Monoclinic MnNiSi from first principles

MnNiSi was built from MnFeSi (P3m1) by replacing Fe by Ni.

The geometry is from PBEsol (420 eV cutoff) under symmetry constraints. Single-point runs followed with the hybrid HSE06.

Computing times, on virtual CPUs of a shared AMD EPYC server
Method | k-points | One run
PBEsol | 9×9×9 | 2.8 min on 4 CPUs
HSE06 | 9×9×9 | 5.3 min on 16 CPUs
PBEsol+DMFT (w2dynamics) | 10×10×8 | not given
One run is the wall time to compute the 12-atom cell from scratch, at fixed geometry with those k-points, plus any analysis of its bands, orbitals and charges, which differs between methods. DMFT's k-points and times are for primitive cells, which can have fewer atoms, and one run covers its bands and all the iterations of its loop.

The cell's proportions changed by 23% as it relaxed. The formation energy's elemental references include antiferromagnetic fcc Mn. HSE06 tends to make a metal's bands too wide and its moments too large, so a GGA is often nearer to measurement. The density of states is a broadened average over interpolated bands, and can be 20% or more from the value at the Fermi level itself. Bulk MnNiSi was computed with one antiparallel order, which can lower its symmetry. At its relaxed geometry under PBEsol, the parallel order ends about 100 meV per magnetic atom higher, and no other order was tried.

Property | Method and value
Formation energy (eV/atom) | PBEsol gives −0.428
Spin moment per atom (μB) | PBEsol gives 0.00, HSE06 gives 0.42
Volume per atom (Å³) | PBEsol gives 10.86
Density of states within 0.4 eV of E_F (states/eV per atom) | PBEsol gives 0.64, HSE06 gives 0.31

It has no band gap in PBEsol, and the states at the Fermi level are mainly Mn d and Ni d. It has none in HSE06 either. r2SCAN in a DFT program has no result, as its relaxation didn't settle in 14 steps. The machine-learned potential SevenNet-l3i5 has no result, as it relaxes the crystal to another structure. Dynamical mean-field theory (PBEsol+DMFT in w2dynamics; U = 6 eV and J = 0.76 eV on Mn d; U = 8.5 eV and J = 0.93 eV on Ni d) describes the paramagnet at 600 K. Such results depend on U and J. The paramagnet is a metal whose quasiparticles are damped, so its mass enhancement is rough. It has a mass enhancement of 2.7 and unscreened d moments of up to 1.7 μB.

A sample of this composition has been made, with a cell that fits Pnma (Landrum et al., 1998).

data_MnNiSi
_symmetry_space_group_name_H-M 'Cm'
_symmetry_Int_Tables_number 8
_cell_length_a 7.326
_cell_length_b 3.681
_cell_length_c 4.931
_cell_angle_alpha 90
_cell_angle_beta 101.48
_cell_angle_gamma 90
loop_
_atom_site_label
_atom_site_fract_x
_atom_site_fract_y
_atom_site_fract_z
Si1 0.3424 0 0.687
Si2 0.6628 0 0.2976
Mn1 0.0099 0 0.0224
Mn2 0.3316 0 0.1614
Ni1 0.9786 0 0.5134
Ni2 0.6748 0 0.7891